Orthorhombic BaMnO2 from first principles

This crystal was modelled from BaNiO2 (Cmcm) by replacing Ni by Mn.

r2SCAN: meta-GGA DFT, gave the structure
PBEsol: plane-wave DFT, relaxed for itself
SevenNet-l3i5: machine-learned potential, relaxed for itself
HSE06: hybrid DFT, relaxed for itself

Computing times, on virtual CPUs of a shared AMD EPYC server
Method | k-points | One run
r2SCAN | 8×8×8 | 2.6 min on 1 CPU
PBEsol | 8×8×8 | 1.7 min on 1 CPU
r2SCAN+rVV10 | 8×8×8 | 66 s on 4 CPUs
HSE06 | 8×8×8 | 70 s on 16 CPUs
SevenNet-l3i5 | n/a | under 1 s on 1 CPU
PBEsol+DMFT (w2dynamics) | 8×8×8 | not given
One run is the wall time to compute the 8-atom cell from scratch, at fixed geometry with those k-points, plus any analysis of its bands, orbitals and charges, which differs between methods. DMFT's k-points and times are for primitive cells, which can have fewer atoms, and one run covers its bands and all the iterations of its loop.

r2SCAN tends to overstate a metal's moments. r2SCAN often misses the gap of magnetic compounds like this one. The formation energy's elemental references include antiferromagnetic fcc Mn. The density of states is a broadened average over interpolated bands, and can be 20% or more from the value at the Fermi level itself. Bulk BaMnO2 was computed with parallel spins. At its relaxed geometry under PBEsol, the lower of two antiparallel starts ends within 15 meV per magnetic atom, so the true order is left open. That test may not hold for r2SCAN, which finds much larger moments.

Formation energy (eV/atom): r2SCAN gives −2.365, PBEsol gives −2.145, HSE06 gives −2.121
Spin moment per atom (μB): r2SCAN gives 0.75, PBEsol gives 0.62, HSE06 gives 0.75
Volume per atom (Å³): r2SCAN gives 16.63, PBEsol gives 15.61, SevenNet-l3i5 gives 18.16, HSE06 gives 17.20
Bulk modulus (GPa): PBEsol gives 85
Density of states at E_F (states/eV per atom): r2SCAN gives 0.13, PBEsol gives 0.20
Shear modulus (GPa): PBEsol gives 38
Debye temperature from elasticity (K): PBEsol gives 336

It has no band gap in r2SCAN, and the states at the Fermi level are mainly Mn d. Dynamical mean-field theory (PBEsol+DMFT in w2dynamics; U = 6.8 eV and J = 0.76 eV on Mn d; a static U of 8 eV on O p) describes the paramagnet at 600 K. Such results depend on U and J, and some true Mott insulators stay metals. The paramagnet is a metal whose carriers scatter strongly off the large moments of Mn, so no mass enhancement is given. It has unscreened d moments of up to 3.6 μB.

At 0 K, r2SCAN finds no imaginary vibration at the zone centre, though HSE06 finds it unstable, with imaginary vibration at the zone centre (down to 47i cm⁻¹).

The crystal is orthorhombic, Cmcm (No. 63), with a = 5.830 Å, b = 9.439 Å, c = 4.836 Å. Its sites are O 8g (0.279, 0.422, 1/4); Mn 4a (0, 0, 0); Ba 4c (0, 0.656, 1/4).